Relaxed structures: GaAlSb2

In GaAlSb2, every Sb atom was replaced by P, As or Bi. Each began in the structure of GaAlSb2, and the atoms and the lattice relaxed within its symmetry.

GaAlBi2 (P-4m2), relaxed in PBE (VASP):
{"group": "P-4m2", "cell": {"a": 4.566, "c": 6.42}, "sites": [["Al", "1c", 0.5, 0.5, 0.5], ["Bi", "2g", 0, 0.5, 0.2507], ["Ga", "1a", 0, 0, 0]]}

GaAlBi2 (P-4m2), held on the lattice of GaAlSb2, relaxed in PBE (VASP):
{"group": "P-4m2", "cell": {"a": 4.404, "c": 6.215}, "sites": [["Al", "1c", 0.5, 0.5, 0.5], ["Bi", "2g", 0, 0.5, 0.2505], ["Ga", "1a", 0, 0, 0]]}
